Relaxed structures: MnO2

In MnO2, every Mn atom was replaced by Ti, V or Mo. Each began in the structure of MnO2, and the atoms and the lattice relaxed within its symmetry.

MnO2 (Pnnm), spin-polarized, relaxed in rev-vdW-DF2 (VASP):
{"group": "Pnnm", "cell": {"a": 4.304, "b": 4.495, "c": 2.855}, "sites": [["Mn", "2b", 0, 0, 0.5], ["O", "4g", 0.2149, 0.8203, 0]]}

TiO2 (started in P42/mnm), relaxed in rev-vdW-DF2 (VASP):
{"group": "Pnnm", "cell": {"a": 4.618, "b": 4.62, "c": 2.962}, "sites": [["O", "4g", 0.1959, 0.8043, 0], ["Ti", "2b", 0, 0, 0.5]]}

VO2 (started in P42/mnm), spin-polarized, relaxed in rev-vdW-DF2 (VASP):
{"group": "Pnnm", "cell": {"a": 4.564, "b": 4.567, "c": 2.835}, "sites": [["O", "4g", 0.2013, 0.7994, 0], ["V", "2b", 0, 0, 0.5]]}

MoO2 (P42/mnm), relaxed in PBEsol (Quantum ESPRESSO):
{"group": "P4_2/mnm", "cell": {"a": 4.903, "c": 2.69}, "sites": [["Mo", "2b", 0, 0, 0.5], ["O", "4g", 0.2183, 0.7817, 0]]}

MoO2 (P42/mnm), relaxed in rev-vdW-DF2 (VASP):
{"group": "P4_2/mnm", "cell": {"a": 4.922, "c": 2.716}, "sites": [["Mo", "2b", 0, 0, 0.5], ["O", "4g", 0.2183, 0.7817, 0]]}

MoO2 (Pnnm), held on the lattice of MnO2, relaxed in PBEsol (Quantum ESPRESSO):
{"group": "Pnnm", "cell": {"a": 4.304, "b": 4.435, "c": 2.829}, "sites": [["Mo", "2b", 0, 0, 0.5], ["O", "4g", 0.2272, 0.356, 0.5]]}

MoO2 (Pnnm), held on the lattice of MnO2, relaxed in rev-vdW-DF2 (VASP):
{"group": "Pnnm", "cell": {"a": 4.321, "b": 4.483, "c": 2.857}, "sites": [["Mo", "2b", 0, 0, 0.5], ["O", "4g", 0.2289, 0.3533, 0.5]]}
